Relaxed structures from a DFT study of interstitial As in Bi2Te3 (R-3m)

They can include metastable forms and reference structures, such as a clean host or a free molecule. Learned potentials proposed many of the starting structures, and made any amorphous part.

A periodic cell (AsBi20Te30, charge +2, atomic moments summing to 0.6 μB), relaxed in r2SCAN+rVV10:
51
Lattice="-10.9873 3.8061 0 -2.1975 6.3435 -10.4599 -2.1975 -8.8809 -10.4599" pbc="T T T"
Bi -8.801 -0.101 -18.86
Bi -13.183 -0.034 -18.828
Te -8.877 2.374 -17.164
Te -11.018 -1.353 -17.109
Te -6.612 -1.337 -17.106
Te -13.217 2.475 -17.111
Te -8.819 4.626 -14.46
Te -13.151 -2.509 -14.267
Te -8.763 -2.492 -14.292
Te -4.37 -2.488 -14.299
Te -11.034 1.271 -14.275
Te -6.574 1.307 -14.291
Te -13.189 5.115 -14.314
Bi -8.804 0.021 -12.563
Bi -4.416 0.036 -12.569
Bi -13.155 7.624 -12.57
Bi -10.974 -3.691 -12.472
Bi -6.552 -3.676 -12.525
Bi -13.218 0.003 -12.516
Bi -11.124 3.77 -12.514
Bi -6.531 3.799 -12.495
Te -8.776 -5.062 -10.455
Te -11.012 -1.275 -10.49
Te -6.618 -1.278 -10.489
Te -8.818 2.536 -10.492
Te -4.375 2.535 -10.503
Te -11.001 6.319 -10.47
Te -6.57 6.286 -10.498
Te -4.418 -5.094 -10.441
Te -2.254 -1.289 -10.444
Bi -6.625 1.265 -8.598
Bi -4.475 -2.701 -8.457
Bi -2.208 -6.384 -8.419
Bi -8.843 -2.602 -8.42
Bi -11.072 1.302 -8.438
Bi -2.151 1.328 -8.388
Bi -8.791 5.04 -8.428
Bi -4.363 5.067 -8.402
Te -2.247 -3.863 -6.686
Te -8.785 -0.056 -6.73
Te -4.471 -0.085 -6.686
Te -6.596 3.737 -6.729
Te -11.009 3.75 -6.666
Te -2.215 3.772 -6.626
As -6.567 0.774 -4.921
Te -2.168 -1.232 -3.84
Te -8.741 2.628 -3.782
Te -4.351 2.629 -3.732
Bi -2.132 1.229 -2.072
Bi -6.486 1.459 -1.847
Te -10.962 3.794 -0.023

A periodic cell (AsBi38Te57, charge -1), relaxed in r2SCAN+rVV10:
96
Lattice="-4.3949 10.1496 -10.4599 -15.3822 3.8061 0 -4.3949 12.687 10.4599" pbc="T T T"
Te -19.716 13.963 -10.405
Bi -17.554 12.648 -8.398
Bi -13.181 12.633 -8.421
Bi -8.773 12.688 -8.415
Te -4.341 7.55 -6.707
Te -15.352 11.365 -6.706
Te -10.937 11.439 -6.693
Te -6.566 11.413 -6.716
Te -17.578 15.211 -6.718
Te -13.195 15.184 -6.736
Te -8.814 15.237 -6.74
Te -6.58 6.28 -3.771
Te -8.807 10.146 -3.765
Te -11.017 13.995 -3.754
Te -10.974 6.305 -3.726
Te -17.547 10.168 -3.693
Te -13.214 10.153 -3.714
Te -4.394 10.156 -3.736
Te -15.416 13.982 -3.739
Te -6.595 13.977 -3.724
Te -17.616 17.774 -3.725
Te -13.19 17.791 -3.731
Te -8.747 17.788 -3.687
Bi -8.744 5.024 -2.059
Bi -10.987 8.874 -2.07
Bi -6.591 8.85 -2.08
Bi -13.186 12.727 -2.057
Bi -8.794 12.696 -2.059
Bi -13.133 5.064 -1.967
Bi -4.357 5.083 -2.031
Bi -17.586 12.719 -2.002
Bi -19.78 16.487 -2.01
Bi -15.364 16.525 -2.048
Bi -10.95 16.499 -2.02
Bi -6.563 16.478 -1.987
Bi -17.542 20.276 -2.007
Bi -13.111 20.29 -1.989
Bi -15.376 8.92 -1.927
Bi -8.737 20.28 -1.926
Te -4.43 7.533 -0.084
Te -6.662 11.356 -0.09
Te -8.847 15.221 -0.059
Te -6.579 3.721 -0.031
Te -10.948 3.788 0.04
Te -2.191 3.836 0.041
Te -13.164 7.62 0.024
Te -8.805 7.562 -0.046
Te -11.03 11.398 -0.05
Te -15.398 11.504 0.047
Te -17.63 15.244 0.027
Te -13.226 15.249 -0.048
Te -19.78 18.98 0.043
Te -10.879 19.028 0.026
Te -15.225 19.095 -0.042
Te -13.086 22.86 0.017
Te -21.912 22.791 0.075
Te -17.492 22.779 0.076
Bi -17.368 17.876 1.879
Bi -6.658 6.243 1.959
Bi -11.012 6.31 2.031
Bi -15.391 6.352 2.043
Bi -13.243 10.15 2.025
Bi -8.898 10.072 1.961
Bi -4.557 10.102 2.025
Bi -17.633 10.197 2.032
Bi -6.684 13.809 2.032
Bi -11.086 13.931 1.967
Bi -15.446 13.972 2.03
Bi -13.065 17.756 2.036
Bi -15.279 21.632 2.046
Bi -8.723 17.675 2.08
Bi -19.735 21.502 2.053
Bi -10.944 21.54 2.055
Te -6.702 8.725 3.645
Te -8.957 12.626 3.643
Te -15.421 8.909 3.73
Te -11.034 8.859 3.723
Te -13.224 12.688 3.721
Te -17.652 12.75 3.729
Te -10.932 16.415 3.741
Te -6.527 16.35 3.742
Te -15.25 16.566 3.662
Te -17.412 20.34 3.679
As -5.474 12.033 3.809
Te -13.099 20.27 3.759
Te -18.708 17.05 4.343
Te -13.167 15.153 6.75
Te -8.726 15.16 6.734
Te -15.358 11.413 6.781
Te -10.958 11.366 6.753
Te -6.501 11.421 6.791
Te -17.454 15.147 6.877
Te -19.75 19.136 6.851
Bi -10.914 13.924 8.404
Bi -15.3 13.891 8.55
Bi -6.552 13.955 8.501

A periodic cell (AsBi38Te57, charge +1), relaxed in r2SCAN+rVV10:
96
Lattice="-4.3949 10.1496 -10.4599 -15.3822 3.8061 0 -4.3949 12.687 10.4599" pbc="T T T"
Bi -13.2 12.681 -8.456
Bi -8.818 12.678 -8.478
Bi -17.604 12.681 -8.446
Te -4.424 7.643 -6.76
Te -15.381 11.431 -6.75
Te -10.99 11.426 -6.756
Te -6.622 11.41 -6.761
Te -17.573 15.212 -6.77
Te -13.2 15.206 -6.779
Te -8.791 15.191 -6.755
Te -11.009 6.408 -3.734
Te -6.593 6.404 -3.714
Te -17.586 10.212 -3.724
Te -13.189 10.193 -3.734
Te -8.78 10.188 -3.722
Te -4.385 10.157 -3.733
Te -10.956 13.946 -3.707
Te -6.583 13.949 -3.732
Te -15.36 13.971 -3.715
Te -13.115 17.7 -3.655
Te -8.784 17.765 -3.735
Te -17.601 17.726 -3.65
Bi -13.185 5.075 -2.069
Bi -15.389 8.921 -2.052
Bi -6.555 16.525 -2.073
Bi -8.805 5.185 -2.006
Bi -4.385 5.177 -1.967
Bi -10.983 8.93 -2.043
Bi -6.573 8.918 -2.026
Bi -17.546 12.71 -2.017
Bi -13.162 12.698 -2.009
Bi -8.758 12.696 -1.996
Bi -10.92 16.446 -1.991
Bi -19.807 16.466 -2.036
Bi -15.351 16.478 -1.996
Bi -8.771 20.312 -2.038
Bi -13.047 20.241 -1.909
Bi -17.674 20.223 -1.828
Te -10.997 3.763 -0.061
Te -6.609 3.819 -0.055
Te -13.244 22.861 -0.083
Te -2.196 3.83 -0.007
Te -13.199 7.639 -0.011
Te -8.787 7.684 0.02
Te -4.386 7.674 0.038
Te -15.376 11.445 0.015
Te -10.977 11.43 0.014
Te -13.169 15.226 0.036
Te -8.706 15.225 0.029
Te -19.82 18.997 0.041
Te -15.35 19.01 0.048
Te -10.951 19.006 0.016
Te -21.971 22.835 -0.034
Te -17.542 22.856 -0.045
Te -6.576 11.42 0.056
Te -17.572 15.223 0.074
Bi -11.007 6.27 1.915
Bi -10.932 13.993 1.924
Bi -15.415 6.321 2.025
Bi -6.602 6.304 1.999
Bi -17.588 10.138 2.031
Bi -13.187 10.053 1.988
Bi -8.773 10.11 2.014
Bi -15.492 14.008 2.013
Bi -19.754 21.608 1.994
Bi -15.385 21.574 2.015
Bi -11.04 21.588 1.969
Bi -4.428 10.138 2.108
Bi -6.503 13.955 2.07
Bi -8.742 17.75 2.095
Bi -17.586 17.786 2.076
Bi -13.182 17.756 2.071
Te -10.978 8.739 3.61
Te -15.376 8.849 3.72
Te -6.615 8.833 3.75
Te -13.131 12.7 3.729
Te -8.749 12.728 3.732
Te -10.951 16.474 3.738
Te -6.529 16.53 3.748
Te -17.575 20.342 3.727
Te -13.178 20.323 3.719
Te -17.568 12.668 3.756
Te -19.734 16.491 3.802
Te -15.392 16.511 3.752
As -11.028 12.86 5.547
Te -11.05 10.528 6.583
Te -15.303 11.399 6.742
Te -6.613 11.431 6.746
Te -17.578 15.225 6.726
Te -13.308 15.434 6.71
Te -8.722 15.395 6.732
Te -19.789 19.066 6.729
Bi -11.043 14.12 8.164
Bi -15.372 13.946 8.452
Bi -6.592 13.984 8.452
Te -4.4 12.698 10.43

A periodic cell (AsBi38Te57, charge +3), relaxed in r2SCAN+rVV10:
96
Lattice="-4.3949 10.1496 -10.4599 -15.3822 3.8061 0 -4.3949 12.687 10.4599" pbc="T T T"
Bi -6.583 8.878 -8.357
Bi -13.21 12.635 -8.429
Bi -17.615 12.678 -8.438
Bi -8.799 12.707 -8.35
Te -17.572 15.219 -6.754
Te -4.373 7.585 -6.698
Te -15.398 11.405 -6.734
Te -10.995 11.416 -6.697
Te -6.57 11.431 -6.704
Te -13.195 15.175 -6.741
Te -8.829 15.27 -6.725
Te -11.013 6.327 -3.758
Te -6.587 6.341 -3.764
Te -4.38 10.146 -3.775
Te -13.21 10.177 -3.762
Te -8.792 10.155 -3.777
Te -6.595 13.986 -3.778
Te -17.566 17.782 -3.758
Te -17.565 10.16 -3.721
Te -15.432 14.004 -3.738
Te -10.993 14.008 -3.738
Te -8.755 17.771 -3.717
Te -13.172 17.875 -3.609
Bi -8.783 5.052 -2.112
Bi -10.999 8.88 -2.105
Bi -6.588 8.879 -2.092
Bi -13.214 12.734 -2.103
Bi -8.784 12.69 -2.089
Bi -19.777 16.507 -2.121
Bi -13.18 5.076 -2.008
Bi -4.374 5.123 -2.028
Bi -15.346 8.888 -2.023
Bi -17.612 12.686 -2.045
Bi -15.454 16.506 -2.007
Bi -10.855 16.491 -1.966
Bi -6.572 16.487 -2.033
Bi -17.6 20.264 -1.988
Bi -8.705 20.273 -1.976
Bi -13.135 20.309 -1.652
Te -8.798 7.556 -0.09
Te -11.04 11.444 -0.087
Te -6.565 11.444 -0.068
Te -10.978 3.811 0.013
Te -6.595 3.805 0.002
Te -2.207 3.8 -0.012
Te -13.171 7.617 -0.009
Te -4.418 7.635 0.003
Te -15.373 11.421 0.013
Te -17.598 15.245 -0.002
Te -13.19 15.231 0.012
Te -8.787 15.215 -0.012
Te -19.759 19.008 0.004
Te -21.981 22.831 -0.013
Te -17.56 22.816 -0.003
Te -8.805 22.83 0.007
Te -15.409 19.003 0.068
Te -10.937 19.003 0.085
Te -13.178 22.892 0.087
Bi -8.843 10.139 1.646
Bi -10.986 6.245 1.975
Bi -15.387 6.339 2.009
Bi -6.676 6.262 1.982
Bi -17.629 10.18 2.034
Bi -13.268 10.174 1.977
Bi -4.369 10.193 1.985
Bi -6.522 13.943 2.01
Bi -15.4 13.961 2.035
Bi -11.117 13.957 1.966
Bi -19.747 21.567 2.047
Bi -8.762 17.715 2.102
Bi -17.582 17.75 2.119
Bi -13.191 17.756 2.089
Bi -15.386 21.567 2.089
Te -10.897 8.922 3.631
Te -6.698 8.924 3.623
Te -8.803 12.568 3.608
Te -15.394 8.884 3.701
Te -17.605 12.697 3.721
Te -13.216 12.675 3.719
Te -10.98 16.44 3.739
Te -6.547 16.447 3.742
Te -19.791 16.474 3.76
Te -15.385 16.463 3.777
Te -17.593 20.302 3.774
Te -13.184 20.288 3.776
As -8.774 10.139 5.224
Te -15.36 11.409 6.738
Te -13.149 15.178 6.719
Te -8.786 15.271 6.74
Te -10.887 11.376 6.832
Te -6.679 11.378 6.833
Te -17.569 15.219 6.759
Te -19.783 19.033 6.755
Bi -15.334 13.926 8.423
Bi -10.91 14.022 8.468
Bi -6.595 14.058 8.486

A periodic cell (AsBi38Te57, atomic moments summing to 0.6 μB), relaxed in r2SCAN+rVV10:
96
Lattice="-4.3949 10.1496 -10.4599 -15.3822 3.8061 0 -4.3949 12.687 10.4599" pbc="T T T"
Te -4.393 10.15 -10.429
Bi -8.704 12.803 -8.566
Bi -13.303 12.763 -8.523
Bi -17.612 12.673 -8.399
Te -15.359 11.383 -6.752
Te -13.26 15.289 -6.794
Te -8.753 15.28 -6.773
Te -4.416 7.629 -6.704
Te -6.662 11.45 -6.73
Te -17.576 15.224 -6.717
Te -10.974 12.307 -6.572
As -10.954 9.862 -5.908
Te -17.611 10.116 -3.788
Te -13.176 10.083 -3.78
Te -4.409 10.15 -3.754
Te -15.354 13.894 -3.802
Te -11.005 6.375 -3.732
Te -6.594 6.368 -3.717
Te -6.605 13.972 -3.705
Te -17.581 17.782 -3.748
Te -13.147 17.783 -3.696
Te -8.81 17.778 -3.694
Te -8.739 10.197 -3.623
Te -10.946 14.07 -3.58
Bi -13.206 5.11 -2.061
Bi -4.384 5.085 -2.052
Bi -15.413 8.903 -2.054
Bi -17.538 12.684 -2.114
Bi -13.193 12.667 -2.054
Bi -19.746 16.496 -2.052
Bi -15.361 16.49 -2.072
Bi -8.781 5.096 -2.042
Bi -10.985 8.886 -1.992
Bi -6.519 8.898 -1.977
Bi -6.573 16.519 -2.034
Bi -17.559 20.299 -2.015
Bi -13.18 20.313 -1.999
Bi -8.773 20.318 -2.021
Bi -8.739 12.738 -1.928
Bi -10.967 16.548 -1.911
Te -17.583 15.126 -0.07
Te -15.391 18.887 -0.092
Te -11.039 3.839 -0.018
Te -6.627 3.834 -0.033
Te -2.152 3.843 -0.019
Te -13.24 7.632 -0.02
Te -8.797 7.612 -0.003
Te -4.37 7.591 -0.001
Te -15.377 11.417 -0.046
Te -10.994 11.404 0.003
Te -6.564 11.417 0.033
Te -13.2 15.135 -0.05
Te -19.796 19.002 -0.018
Te -21.986 22.84 0.02
Te -17.57 22.829 0.041
Te -8.774 15.26 0.058
Te -10.984 19.099 0.055
Te -13.237 22.846 0.058
Bi -17.647 17.634 1.942
Bi -11.052 6.387 1.99
Bi -6.612 6.37 1.999
Bi -13.218 10.141 2.014
Bi -8.819 10.141 2.011
Bi -4.415 10.109 2.024
Bi -17.563 10.185 2.03
Bi -15.41 13.926 2.021
Bi -11.006 13.919 2.021
Bi -13.184 17.64 1.976
Bi -15.434 21.362 2.044
Bi -19.815 21.536 1.994
Bi -11.022 21.576 2.029
Bi -15.411 6.321 2.068
Bi -6.616 13.944 2.056
Bi -8.816 17.769 2.06
Te -17.663 20.096 3.646
Te -15.38 8.878 3.741
Te -11.006 8.891 3.717
Te -6.608 8.874 3.723
Te -17.57 12.685 3.747
Te -13.197 12.668 3.722
Te -8.806 12.663 3.731
Te -19.782 16.438 3.719
Te -11 16.447 3.724
Te -15.402 16.451 3.689
Te -6.603 16.487 3.739
Te -13.162 20.126 3.666
Te -15.379 11.437 6.745
Te -13.194 15.23 6.746
Te -19.826 19.015 6.731
Te -10.989 11.432 6.757
Te -6.596 11.428 6.751
Te -17.568 15.231 6.752
Te -8.795 15.208 6.753
Bi -6.596 13.945 8.466
Bi -15.355 13.961 8.461
Bi -10.983 13.969 8.459

A periodic cell (AsBi38Te57, charge -1), relaxed in r2SCAN+rVV10:
96
Lattice="-4.3949 10.1496 -10.4599 -15.3822 3.8061 0 -4.3949 12.687 10.4599" pbc="T T T"
Te -19.717 13.962 -10.41
Bi -13.171 12.642 -8.404
Bi -17.546 12.656 -8.378
Bi -8.768 12.693 -8.397
Te -4.35 7.561 -6.67
Te -15.352 11.38 -6.667
Te -10.946 11.442 -6.657
Te -6.572 11.421 -6.676
Te -17.579 15.219 -6.676
Te -13.199 15.197 -6.698
Te -8.813 15.244 -6.696
Te -10.968 6.304 -3.765
Te -6.577 6.27 -3.801
Te -8.799 10.131 -3.798
Te -4.401 10.136 -3.774
Te -13.204 10.151 -3.752
Te -15.406 13.97 -3.77
Te -11.019 13.979 -3.795
Te -6.605 13.962 -3.767
Te -17.612 17.762 -3.765
Te -13.2 17.777 -3.775
Te -17.555 10.147 -3.746
Te -8.754 17.777 -3.739
Bi -8.761 5.02 -2.07
Bi -6.605 8.84 -2.086
Bi -10.996 8.868 -2.082
Bi -13.199 12.717 -2.067
Bi -8.815 12.685 -2.076
Bi -15.38 16.518 -2.056
Bi -13.141 5.062 -1.985
Bi -4.373 5.064 -2.05
Bi -15.39 8.928 -1.953
Bi -17.594 12.7 -2.034
Bi -19.795 16.481 -2.037
Bi -10.968 16.495 -2.04
Bi -6.578 16.472 -2.021
Bi -17.55 20.267 -2.024
Bi -13.115 20.286 -2.025
Bi -8.716 20.264 -1.942
Te -4.423 7.517 -0.087
Te -6.664 11.363 -0.092
Te -8.864 15.231 -0.073
Te -6.579 3.726 -0.028
Te -10.95 3.782 0.039
Te -13.169 7.621 0.022
Te -8.805 7.568 -0.036
Te -11.024 11.401 -0.038
Te -15.399 11.5 0.048
Te -17.625 15.244 0.017
Te -13.224 15.255 -0.041
Te -19.774 18.981 0.035
Te -10.889 19.031 0.013
Te -15.234 19.089 -0.048
Te -13.088 22.849 0.011
Te -2.189 3.844 0.051
Te -21.907 22.784 0.078
Te -17.481 22.773 0.073
Bi -17.375 17.863 1.918
Bi -11.003 6.317 2.049
Bi -6.641 6.254 1.987
Bi -8.874 10.088 1.99
Bi -4.54 10.097 2.018
Bi -13.228 10.157 2.048
Bi -6.692 13.842 2.027
Bi -11.073 13.938 1.99
Bi -15.429 13.984 2.044
Bi -13.061 17.765 2.049
Bi -15.378 6.356 2.065
Bi -17.617 10.21 2.064
Bi -8.716 17.681 2.095
Bi -19.715 21.51 2.074
Bi -10.934 21.547 2.07
Bi -15.277 21.626 2.06
Te -6.687 8.738 3.692
Te -8.945 12.652 3.691
Te -15.238 16.562 3.704
Te -17.417 20.355 3.725
Te -15.416 8.915 3.775
Te -11.031 8.866 3.759
As -5.51 12.026 3.769
Te -13.225 12.696 3.763
Te -17.65 12.773 3.773
Te -10.939 16.429 3.777
Te -6.522 16.373 3.787
Te -13.105 20.281 3.792
Te -18.744 17.021 4.357
Te -15.358 11.404 6.736
Te -10.956 11.363 6.71
Te -13.16 15.147 6.72
Te -8.728 15.144 6.686
Te -6.472 11.429 6.813
Te -17.431 15.143 6.842
Te -19.736 19.138 6.822
Bi -10.923 13.913 8.397
Bi -15.307 13.879 8.53
Bi -6.558 13.978 8.493

A periodic cell (AsBi38Te57, charge +1), relaxed in r2SCAN+rVV10:
96
Lattice="-4.3949 10.1496 -10.4599 -15.3822 3.8061 0 -4.3949 12.687 10.4599" pbc="T T T"
Bi -8.804 12.691 -8.45
Bi -17.601 12.691 -8.432
Bi -13.189 12.692 -8.437
Te -4.419 7.649 -6.715
Te -15.387 11.448 -6.718
Te -10.991 11.438 -6.72
Te -6.615 11.422 -6.723
Te -17.577 15.222 -6.732
Te -13.199 15.217 -6.735
Te -8.791 15.208 -6.713
Te -10.997 6.39 -3.775
Te -4.383 10.145 -3.767
Te -17.582 10.198 -3.76
Te -13.186 10.183 -3.77
Te -8.777 10.17 -3.757
Te -10.958 13.937 -3.753
Te -6.582 13.941 -3.771
Te -15.365 13.958 -3.753
Te -8.781 17.748 -3.768
Te -6.59 6.386 -3.744
Te -17.608 17.7 -3.697
Te -13.121 17.702 -3.693
Bi -15.394 8.912 -2.063
Bi -10.994 8.917 -2.062
Bi -19.816 16.461 -2.055
Bi -6.572 16.513 -2.083
Bi -8.773 20.305 -2.054
Bi -8.812 5.17 -2.018
Bi -4.387 5.173 -1.981
Bi -6.578 8.91 -2.039
Bi -17.555 12.702 -2.03
Bi -13.171 12.694 -2.028
Bi -8.774 12.688 -2.018
Bi -10.939 16.44 -2.014
Bi -15.367 16.473 -2.018
Bi -17.677 20.227 -1.888
Bi -13.042 20.23 -1.897
Te -10.998 3.76 -0.059
Te -17.549 22.852 -0.058
Te -13.225 22.854 -0.06
Te -6.601 3.842 -0.03
Te -2.193 3.829 -0.005
Te -13.198 7.627 -0.017
Te -8.784 7.673 0.013
Te -4.382 7.675 0.041
Te -15.378 11.441 0.008
Te -10.973 11.429 0.011
Te -13.173 15.227 0.031
Te -8.723 15.228 0.027
Te -19.805 19.007 0.037
Te -15.373 19.012 0.041
Te -10.938 19.001 0.026
Te -21.966 22.833 -0.033
Te -6.581 11.429 0.054
Te -17.578 15.234 0.061
Bi -10.996 6.273 1.937
Bi -10.944 13.993 1.947
Bi -15.4 6.333 2.04
Bi -6.59 6.315 2.026
Bi -13.184 10.064 1.991
Bi -8.766 10.097 2.018
Bi -15.488 14.009 2.02
Bi -19.74 21.616 2.014
Bi -15.38 21.582 2.029
Bi -11.024 21.593 1.994
Bi -17.575 10.149 2.05
Bi -4.426 10.147 2.112
Bi -6.508 13.971 2.08
Bi -17.575 17.791 2.092
Bi -13.179 17.764 2.079
Bi -8.735 17.757 2.108
Te -10.99 8.746 3.634
Te -15.37 8.864 3.76
Te -6.612 8.856 3.787
Te -17.576 12.684 3.792
Te -13.162 12.699 3.75
Te -8.746 12.706 3.752
Te -19.757 16.511 3.826
Te -15.393 16.518 3.781
Te -10.959 16.493 3.77
Te -6.531 16.535 3.781
Te -13.187 20.332 3.754
Te -17.578 20.351 3.767
As -11.027 12.875 5.579
Te -10.999 10.522 6.572
Te -15.328 11.396 6.698
Te -6.607 11.415 6.72
Te -17.58 15.221 6.677
Te -13.28 15.409 6.683
Te -8.72 15.392 6.705
Te -19.783 19.056 6.692
Bi -11.023 14.115 8.192
Bi -15.387 13.95 8.429
Bi -6.597 13.978 8.432
Bi -17.586 17.756 8.371
Te -4.402 12.7 10.43

A periodic cell (AsBi38Te57, charge +3), relaxed in r2SCAN+rVV10:
96
Lattice="-4.3949 10.1496 -10.4599 -15.3822 3.8061 0 -4.3949 12.687 10.4599" pbc="T T T"
Te -4.405 10.142 -10.448
Bi -13.199 12.645 -8.405
Bi -17.598 12.681 -8.418
Bi -6.57 8.887 -8.345
Bi -8.785 12.714 -8.333
Te -4.374 7.593 -6.666
Te -15.397 11.415 -6.69
Te -10.994 11.433 -6.657
Te -6.567 11.443 -6.667
Te -17.568 15.232 -6.717
Te -13.203 15.198 -6.706
Te -8.826 15.275 -6.689
Te -11.013 6.316 -3.794
Te -6.586 6.328 -3.802
Te -8.792 10.144 -3.813
Te -4.386 10.14 -3.807
Te -17.568 10.152 -3.766
Te -13.206 10.166 -3.796
Te -15.419 13.999 -3.777
Te -10.993 14 -3.779
Te -6.589 13.971 -3.812
Te -17.574 17.781 -3.798
Te -8.76 17.758 -3.749
Te -13.16 17.846 -3.649
Bi -8.796 5.046 -2.127
Bi -4.384 5.112 -2.052
Bi -11.01 8.873 -2.117
Bi -6.601 8.869 -2.107
Bi -17.621 12.685 -2.067
Bi -13.219 12.728 -2.115
Bi -8.796 12.687 -2.111
Bi -19.785 16.501 -2.126
Bi -13.196 5.067 -2.028
Bi -15.364 8.888 -2.041
Bi -15.466 16.518 -2.041
Bi -10.863 16.477 -1.972
Bi -6.575 16.475 -2.047
Bi -8.707 20.249 -1.976
Bi -17.6 20.256 -1.992
Bi -13.15 20.302 -1.672
Te -8.795 7.563 -0.085
Te -11.029 11.441 -0.085
Te -6.564 11.446 -0.077
Te -10.98 3.801 0.008
Te -6.594 3.805 0.003
Te -2.205 3.81 -0.006
Te -13.175 7.618 -0.012
Te -4.407 7.632 -0.005
Te -15.382 11.427 0.005
Te -17.593 15.244 -0.002
Te -13.201 15.235 0.012
Te -8.777 15.209 -0.014
Te -19.767 19.01 0.006
Te -21.972 22.827 -0.006
Te -17.571 22.815 0.007
Te -15.41 19.003 0.077
Te -10.948 19.006 0.08
Te -13.182 22.884 0.083
Bi -8.827 10.148 1.665
Bi -10.98 6.247 1.977
Bi -15.373 6.349 2.029
Bi -6.657 6.264 1.992
Bi -13.269 10.198 1.976
Bi -4.371 10.198 1.991
Bi -6.51 13.933 2.042
Bi -15.398 13.972 2.048
Bi -11.11 13.969 1.971
Bi -17.614 10.193 2.053
Bi -8.756 17.72 2.112
Bi -17.573 17.756 2.125
Bi -13.18 17.76 2.108
Bi -19.739 21.567 2.07
Bi -15.375 21.579 2.107
Te -10.909 8.928 3.642
Te -8.813 12.598 3.65
Te -15.386 8.903 3.74
Te -6.677 8.906 3.651
Te -13.214 12.69 3.749
Te -17.616 12.712 3.759
Te -10.982 16.447 3.775
Te -19.782 16.476 3.799
Te -15.386 16.476 3.81
Te -6.56 16.452 3.78
Te -17.589 20.305 3.809
Te -13.183 20.302 3.81
As -8.774 10.139 5.222
Te -15.346 11.394 6.702
Te -17.58 15.201 6.719
Te -13.152 15.174 6.686
Te -8.774 15.245 6.71
Te -19.79 19.024 6.717
Te -10.91 11.39 6.805
Te -6.667 11.371 6.818
Bi -15.349 13.915 8.406
Bi -10.93 14.017 8.459
Bi -6.6 14.053 8.485

A periodic cell (AsBi38Te57, atomic moments summing to 0.6 μB), relaxed in r2SCAN+rVV10:
96
Lattice="-4.3949 10.1496 -10.4599 -15.3822 3.8061 0 -4.3949 12.687 10.4599" pbc="T T T"
Te -4.402 10.16 -10.436
Bi -13.304 12.777 -8.519
Bi -8.701 12.786 -8.522
Bi -17.606 12.681 -8.394
Te -13.249 15.293 -6.753
Te -4.413 7.635 -6.669
Te -15.37 11.398 -6.721
Te -6.64 11.452 -6.69
Te -17.587 15.233 -6.687
Te -8.745 15.296 -6.737
Te -11.007 12.306 -6.565
As -10.962 9.856 -5.912
Te -11.001 6.358 -3.772
Te -6.598 6.359 -3.758
Te -17.595 10.113 -3.818
Te -13.192 10.122 -3.773
Te -4.403 10.147 -3.784
Te -15.363 13.896 -3.829
Te -17.582 17.766 -3.781
Te -8.742 10.175 -3.676
Te -6.598 13.966 -3.746
Te -13.156 17.764 -3.742
Te -8.8 17.771 -3.729
Te -10.95 14.064 -3.613
Bi -13.219 5.097 -2.081
Bi -8.794 5.087 -2.06
Bi -4.397 5.079 -2.073
Bi -15.413 8.892 -2.072
Bi -17.551 12.673 -2.117
Bi -19.761 16.492 -2.061
Bi -15.376 16.481 -2.085
Bi -10.994 8.879 -2.007
Bi -6.536 8.892 -1.996
Bi -13.208 12.693 -2.046
Bi -8.753 12.723 -1.957
Bi -6.587 16.508 -2.043
Bi -17.572 20.289 -2.032
Bi -13.193 20.294 -2.024
Bi -8.783 20.313 -2.032
Bi -10.979 16.546 -1.938
Te -17.581 15.131 -0.067
Te -15.392 18.881 -0.089
Te -11.052 3.842 -0.03
Te -6.61 3.828 -0.032
Te -2.167 3.832 -0.021
Te -13.233 7.625 -0.021
Te -8.795 7.614 0
Te -4.364 7.587 -0.004
Te -15.378 11.408 -0.043
Te -10.991 11.41 0.006
Te -6.566 11.415 0.029
Te -13.198 15.155 -0.03
Te -19.792 19.005 -0.011
Te -21.985 22.838 0.02
Te -17.574 22.828 0.033
Te -13.228 22.84 0.048
Te -8.777 15.253 0.053
Te -10.984 19.093 0.051
Bi -11.037 6.391 2.015
Bi -6.593 6.376 2.017
Bi -13.203 10.148 2.033
Bi -4.4 10.118 2.037
Bi -17.552 10.189 2.039
Bi -8.804 10.152 2.036
Bi -15.397 13.929 2.038
Bi -10.991 13.934 2.047
Bi -17.628 17.639 1.966
Bi -13.171 17.661 2.001
Bi -15.42 21.367 2.045
Bi -19.8 21.543 2.016
Bi -11.005 21.579 2.044
Bi -15.397 6.339 2.074
Bi -6.599 13.949 2.071
Bi -8.802 17.775 2.075
Te -15.396 16.461 3.73
Te -17.655 20.109 3.687
Te -13.159 20.146 3.708
Te -15.383 8.893 3.774
Te -11.004 8.898 3.759
Te -6.599 8.884 3.759
Te -17.575 12.691 3.781
Te -13.197 12.679 3.76
Te -8.8 12.677 3.772
Te -19.783 16.446 3.76
Te -10.996 16.466 3.77
Te -6.605 16.489 3.775
Te -15.377 11.422 6.711
Te -10.989 11.414 6.716
Te -6.597 11.41 6.718
Te -17.573 15.215 6.706
Te -13.194 15.217 6.707
Te -8.799 15.2 6.705
Te -19.828 19.007 6.688
Bi -6.614 13.941 8.443
Bi -15.374 13.953 8.441
Bi -10.994 13.959 8.435
